Relaxed structures: K3Pt2O4

One point defect at a time was put into K3Pt2O4: K vacancy (6-fold site); Pt vacancy (site 1 of 2); Pt vacancy (site 2 of 2). The perfect cell has 36 atoms. Its lattice was held, and the atoms relaxed.

K3Pt2O4 (Cmcm), relaxed in r2SCAN:
{"group": "Cmcm", "cell": {"a": 6.052, "b": 9.231, "c": 11.617}, "sites": [["K", "4c", 0, 0.2857, 0.75], ["K", "8f", 0, 0.3527, 0.0663], ["O", "16h", 0.2093, 0.0836, 0.1153], ["Pt", "4a", 0, 0, 0], ["Pt", "4c", 0, 0.0796, 0.25]]}

K3Pt2O4 (Cmcm), relaxed in PBEsol:
{"group": "Cmcm", "cell": {"a": 6.015, "b": 9.247, "c": 11.528}, "sites": [["K", "4c", 0, 0.2853, 0.75], ["K", "8f", 0, 0.3524, 0.0665], ["O", "16h", 0.2095, 0.0859, 0.1146], ["Pt", "4a", 0, 0, 0], ["Pt", "4c", 0, 0.0803, 0.25]]}

K3Pt2O4 (Cmcm), relaxed in r2SCAN+SOC:
{"group": "Cmcm", "cell": {"a": 6.083, "b": 9.265, "c": 11.519}, "sites": [["K", "4c", 0, 0.2851, 0.75], ["K", "8f", 0, 0.3528, 0.0665], ["O", "16h", 0.2106, 0.0844, 0.1148], ["Pt", "4a", 0, 0, 0], ["Pt", "4c", 0, 0.08, 0.25]]}

A neutral K vacancy (6-fold site) in K3Pt2O4 (Cmcm), 36-atom cell, relaxed in r2SCAN:
35
Lattice="6.0516 0 0 0 -9.2307 0 -3.0258 -4.6153 -11.6166" pbc="T T T"
Pt 0 -9.282 -11.595
K 3.026 -10.601 -10.905
O -1.797 -13.032 -10.283
O 1.797 -13.032 -10.283
O -1.258 -8.672 -10.194
O 1.258 -8.672 -10.194
K 0 -11.911 -8.752
K 3.026 -7.23 -8.781
Pt 0 -8.564 -8.657
Pt 3.026 -3.857 -8.72
O -1.761 -3.827 -7.155
O 1.761 -3.827 -7.155
O -1.269 -8.411 -7.111
O 1.269 -8.411 -7.111
K 0 -5.946 -6.674
K 3.026 -10.578 -6.594
Pt 0 -9.211 -5.792
Pt 3.026 -4.621 -5.832
K 3.026 -7.88 -5.019
K 0 -3.263 -5.04
O 1.278 -10.05 -4.503
O 4.773 -10.05 -4.503
O 1.764 -5.396 -4.493
O 4.288 -5.396 -4.493
Pt 0 -9.93 -2.953
K 0 -6.565 -2.902
Pt 3.026 -5.335 -2.933
K 3.026 -1.965 -2.794
O 1.765 -5.298 -1.378
O 4.287 -5.298 -1.378
O 1.23 -0.676 -1.394
O 4.821 -0.676 -1.394
K 3.026 -8.088 -0.613
K 0 -3.15 -0.65
Pt 0 -9.163 -0.028

A neutral K vacancy (6-fold site) in K3Pt2O4 (Cmcm), 36-atom cell, relaxed in PBEsol:
35
Lattice="6.0152 0 0 0 -9.2471 0 -3.0076 -4.6236 -11.5279" pbc="T T T"
Pt 0 -9.312 -11.439
K 3.008 -10.614 -10.804
O -1.785 -13.037 -10.257
O 1.785 -13.037 -10.257
O -1.248 -8.733 -10.023
O 1.248 -8.733 -10.023
K 0 -11.966 -8.716
K 3.008 -7.242 -8.658
Pt 3.008 -3.879 -8.696
Pt 0 -8.612 -8.488
O -1.756 -3.868 -7.13
O 1.756 -3.868 -7.13
O -1.288 -8.353 -6.968
O 1.288 -8.353 -6.968
K 3.008 -10.608 -6.592
K 0 -5.964 -6.598
Pt 3.008 -4.645 -5.797
Pt 0 -9.239 -5.735
K 0 -3.28 -5.032
K 3.008 -7.907 -4.923
O 1.3 -10.167 -4.542
O 4.715 -10.167 -4.542
O 1.758 -5.398 -4.445
O 4.257 -5.398 -4.445
Pt 0 -9.933 -3.022
Pt 3.008 -5.315 -2.888
K 0 -6.536 -2.844
K 3.008 -1.985 -2.805
O 1.22 -0.65 -1.465
O 4.796 -0.65 -1.465
O 1.754 -5.255 -1.337
O 4.261 -5.255 -1.337
K 3.008 -8.098 -0.641
K 0 -3.112 -0.63
Pt 0 -9.141 -0.1

A neutral Pt vacancy (site 1 of 2) in K3Pt2O4 (Cmcm), 36-atom cell, relaxed in r2SCAN:
{"group": "C2/m", "cell": {"a": 25.0, "b": 6.052, "c": 9.231, "beta": 111.67}, "sites": [["K", "4i", 0.0286, 0, 0.3652], ["K", "4i", 0.0307, 0.5, 0.8883], ["K", "4i", 0.1268, 0, 0.8385], ["K", "4i", 0.1313, 0.5, 0.3602], ["K", "4i", 0.2141, 0.5, 0.0687], ["K", "4i", 0.2151, 0, 0.5674], ["O", "8j", 0.0578, 0.2913, 0.6414], ["O", "8j", 0.0684, 0.2357, 0.1476], ["O", "8j", 0.1904, 0.204, 0.2715], ["O", "8j", 0.1928, 0.2903, 0.7731], ["Pt", "2d", 0, 0.5, 0.5], ["Pt", "4i", 0.1198, 0, 0.1957], ["Pt", "4i", 0.1252, 0.5, 0.7052], ["Pt", "4i", 0.2483, 0, 0.2467]]}

A neutral Pt vacancy (site 1 of 2) in K3Pt2O4 (Cmcm), 36-atom cell, relaxed in PBEsol:
{"group": "C2/m", "cell": {"a": 24.841, "b": 6.015, "c": 9.247, "beta": 111.85}, "sites": [["K", "4i", 0.0285, 0, 0.6947], ["K", "4i", 0.0311, 0.5, 0.1721], ["K", "4i", 0.1266, 0, 0.4145], ["K", "4i", 0.1303, 0.5, 0.9027], ["K", "4i", 0.2136, 0.5, 0.359], ["K", "4i", 0.215, 0, 0.8627], ["O", "8j", 0.0572, 0.2912, 0.4701], ["O", "8j", 0.0679, 0.2348, 0.9892], ["O", "8j", 0.1911, 0.2051, 0.1082], ["O", "8j", 0.1928, 0.2902, 0.6104], ["Pt", "2d", 0, 0.5, 0.5], ["Pt", "4i", 0.1208, 0, 0.0445], ["Pt", "4i", 0.1249, 0.5, 0.5441], ["Pt", "4i", 0.2489, 0, 0.2498]]}

A neutral Pt vacancy (site 2 of 2) in K3Pt2O4 (Cmcm), 36-atom cell, relaxed in r2SCAN:
{"group": "Imm2", "cell": {"a": 6.052, "b": 23.233, "c": 9.231}, "sites": [["K", "2a", 0, 0, 0.6759], ["K", "2b", 0, 0.5, 0.734], ["K", "4d", 0, 0.0954, 0.3482], ["K", "4d", 0, 0.1665, 0.6482], ["K", "4d", 0, 0.2505, 0.2888], ["K", "4d", 0, 0.3435, 0.6495], ["K", "4d", 0, 0.4111, 0.3472], ["O", "8e", 0.2045, 0.3181, 0.9187], ["O", "8e", 0.2098, 0.0669, 0.081], ["O", "8e", 0.2107, 0.1836, 0.9222], ["O", "8e", 0.2376, 0.4204, 0.0773], ["Pt", "2a", 0, 0, 0.076], ["Pt", "4d", 0, 0.1256, 0.0022], ["Pt", "4d", 0, 0.2511, 0.9259], ["Pt", "4d", 0, 0.3779, 0.0086]]}

A neutral Pt vacancy (site 2 of 2) in K3Pt2O4 (Cmcm), 36-atom cell, relaxed in PBEsol:
{"group": "Imm2", "cell": {"a": 6.015, "b": 23.056, "c": 9.247}, "sites": [["K", "2a", 0, 0, 0.2653], ["K", "2b", 0, 0.5, 0.3258], ["K", "4d", 0, 0.0882, 0.6561], ["K", "4d", 0, 0.1567, 0.3507], ["K", "4d", 0, 0.249, 0.7115], ["K", "4d", 0, 0.3344, 0.3518], ["K", "4d", 0, 0.4049, 0.6502], ["O", "8e", 0.2064, 0.1824, 0.0821], ["O", "8e", 0.2102, 0.4328, 0.9157], ["O", "8e", 0.2109, 0.3172, 0.0801], ["O", "8e", 0.236, 0.0793, 0.921], ["Pt", "2b", 0, 0.5, 0.9219], ["Pt", "4d", 0, 0.1231, 0.9928], ["Pt", "4d", 0, 0.2496, 0.0747], ["Pt", "4d", 0, 0.3748, 0.9979]]}

A neutral Pt vacancy (site 2 of 2) in K3Pt2O4 (Cmcm), 36-atom cell, relaxed in r2SCAN+SOC:
{"group": "Imm2", "cell": {"a": 6.083, "b": 23.038, "c": 9.265}, "sites": [["K", "2a", 0, 0, 0.7389], ["K", "2b", 0, 0.5, 0.6741], ["K", "4d", 0, 0.0869, 0.3444], ["K", "4d", 0, 0.1567, 0.6471], ["K", "4d", 0, 0.2485, 0.2875], ["K", "4d", 0, 0.3337, 0.6469], ["K", "4d", 0, 0.4046, 0.3513], ["O", "8e", 0.2082, 0.1825, 0.9152], ["O", "8e", 0.2109, 0.3175, 0.9213], ["O", "8e", 0.2113, 0.4331, 0.0844], ["O", "8e", 0.2317, 0.0804, 0.0809], ["Pt", "2b", 0, 0.5, 0.0791], ["Pt", "4d", 0, 0.1246, 0.0069], ["Pt", "4d", 0, 0.2497, 0.9239], ["Pt", "4d", 0, 0.3752, 0.0022]]}
